Relaxed structures: ZrGeO4

In ZrGeO4, one Zr atom in 8 was replaced by Li or Zn. All runs used one cell of 48 atoms, in which the atoms and the lattice relaxed.

Li substituting for Zr in ZrGeO4 (I41/a), 1 in 8, spin-polarized, relaxed in r2SCAN:
{"group": "I-4", "cell": {"a": 6.888, "c": 21.345}, "sites": [["Ge", "4e", 0, 0, 0.2507], ["Ge", "4f", 0, 0.5, 0.0015], ["Ge", "8g", 0.246, 0.7463, 0.3767], ["Li", "2d", 0, 0.5, 0.75], ["O", "8g", 0.0263, 0.2058, 0.0831], ["O", "8g", 0.0291, 0.6983, 0.3345], ["O", "8g", 0.0321, 0.2022, 0.5835], ["O", "8g", 0.0374, 0.7146, 0.8364], ["O", "8g", 0.0457, 0.2793, 0.4588], ["O", "8g", 0.0461, 0.2819, 0.96], ["O", "8g", 0.0497, 0.7851, 0.7061], ["O", "8g", 0.0534, 0.7807, 0.2107], ["Zr", "2a", 0, 0, 0], ["Zr", "2b", 0, 0, 0.5], ["Zr", "2c", 0, 0.5, 0.25], ["Zr", "8g", 0.2409, 0.2558, 0.8749]]}

Li substituting for Zr in ZrGeO4 (I41/a), 1 in 8, spin-polarized, relaxed in PBEsol:
{"group": "I-4", "cell": {"a": 6.894, "c": 21.117}, "sites": [["Ge", "4e", 0, 0, 0.2509], ["Ge", "4f", 0, 0.5, 0.0017], ["Ge", "8g", 0.2473, 0.2515, 0.1242], ["Li", "2d", 0, 0.5, 0.75], ["O", "8g", 0.0263, 0.207, 0.0824], ["O", "8g", 0.0286, 0.697, 0.3341], ["O", "8g", 0.0321, 0.2042, 0.5826], ["O", "8g", 0.0332, 0.7184, 0.8349], ["O", "8g", 0.0449, 0.7873, 0.7041], ["O", "8g", 0.0458, 0.281, 0.9591], ["O", "8g", 0.0463, 0.2778, 0.4582], ["O", "8g", 0.0507, 0.7786, 0.2098], ["Zr", "2a", 0, 0, 0], ["Zr", "2b", 0, 0, 0.5], ["Zr", "2c", 0, 0.5, 0.25], ["Zr", "8g", 0.2428, 0.2558, 0.8743]]}

Li substituting for Zr in ZrGeO4 (I41/a), 1 in 8, spin-polarized, relaxed in r2SCAN+D3(BJ)-ATM:
{"group": "I-4", "cell": {"a": 6.877, "c": 21.282}, "sites": [["Ge", "4e", 0, 0, 0.2507], ["Ge", "4f", 0, 0.5, 0.0015], ["Ge", "8g", 0.2461, 0.7465, 0.3766], ["Li", "2d", 0, 0.5, 0.75], ["O", "8g", 0.0265, 0.2058, 0.0831], ["O", "8g", 0.029, 0.6988, 0.3344], ["O", "8g", 0.0322, 0.2024, 0.5834], ["O", "8g", 0.0374, 0.7143, 0.8361], ["O", "8g", 0.0457, 0.2793, 0.4587], ["O", "8g", 0.046, 0.2819, 0.9598], ["O", "8g", 0.0487, 0.7847, 0.7061], ["O", "8g", 0.0531, 0.7807, 0.2105], ["Zr", "2a", 0, 0, 0], ["Zr", "2b", 0, 0, 0.5], ["Zr", "2c", 0, 0.5, 0.25], ["Zr", "8g", 0.2411, 0.2558, 0.8748]]}

Zn substituting for Zr in ZrGeO4 (I41/a), 1 in 8, spin-polarized, relaxed in r2SCAN:
{"group": "I-4", "cell": {"a": 6.88, "c": 21.313}, "sites": [["Ge", "4e", 0, 0, 0.251], ["Ge", "4f", 0, 0.5, 0.0011], ["Ge", "8g", 0.2488, 0.2512, 0.1242], ["O", "8g", 0.0285, 0.2049, 0.0838], ["O", "8g", 0.03, 0.7006, 0.3342], ["O", "8g", 0.0318, 0.2024, 0.5834], ["O", "8g", 0.0333, 0.71, 0.8356], ["O", "8g", 0.0467, 0.2799, 0.4588], ["O", "8g", 0.0468, 0.2814, 0.9599], ["O", "8g", 0.0472, 0.7823, 0.707], ["O", "8g", 0.0498, 0.7806, 0.21], ["Zn", "2d", 0, 0.5, 0.75], ["Zr", "2a", 0, 0, 0], ["Zr", "2b", 0, 0, 0.5], ["Zr", "2c", 0, 0.5, 0.25], ["Zr", "8g", 0.2445, 0.2541, 0.8749]]}

Zn substituting for Zr in ZrGeO4 (I41/a), 1 in 8, spin-polarized, relaxed in PBEsol:
{"group": "I-4", "cell": {"a": 6.874, "c": 21.183}, "sites": [["Ge", "4e", 0, 0, 0.2513], ["Ge", "4f", 0, 0.5, 0.0012], ["Ge", "8g", 0.2489, 0.7493, 0.3756], ["O", "8g", 0.0276, 0.2058, 0.0831], ["O", "8g", 0.0286, 0.701, 0.3336], ["O", "8g", 0.0305, 0.2034, 0.5827], ["O", "8g", 0.0315, 0.7118, 0.8349], ["O", "8g", 0.0455, 0.7809, 0.7062], ["O", "8g", 0.0462, 0.2801, 0.9592], ["O", "8g", 0.0462, 0.2785, 0.4581], ["O", "8g", 0.0488, 0.7791, 0.2093], ["Zn", "2d", 0, 0.5, 0.75], ["Zr", "2a", 0, 0, 0], ["Zr", "2b", 0, 0, 0.5], ["Zr", "2c", 0, 0.5, 0.25], ["Zr", "8g", 0.245, 0.2538, 0.8749]]}

Zn substituting for Zr in ZrGeO4 (I41/a), 1 in 8, spin-polarized, relaxed in r2SCAN+D3(BJ)-ATM:
{"group": "I-4", "cell": {"a": 6.87, "c": 21.252}, "sites": [["Ge", "4e", 0, 0, 0.251], ["Ge", "4f", 0, 0.5, 0.0011], ["Ge", "8g", 0.2488, 0.7489, 0.3757], ["O", "8g", 0.0286, 0.2049, 0.0837], ["O", "8g", 0.03, 0.7007, 0.3341], ["O", "8g", 0.0319, 0.2026, 0.5833], ["O", "8g", 0.0334, 0.7099, 0.8354], ["O", "8g", 0.0466, 0.2814, 0.9597], ["O", "8g", 0.0467, 0.2799, 0.4587], ["O", "8g", 0.047, 0.7823, 0.7069], ["O", "8g", 0.0497, 0.7806, 0.2099], ["Zn", "2d", 0, 0.5, 0.75], ["Zr", "2a", 0, 0, 0], ["Zr", "2b", 0, 0, 0.5], ["Zr", "2c", 0, 0.5, 0.25], ["Zr", "8g", 0.2445, 0.2541, 0.8749]]}
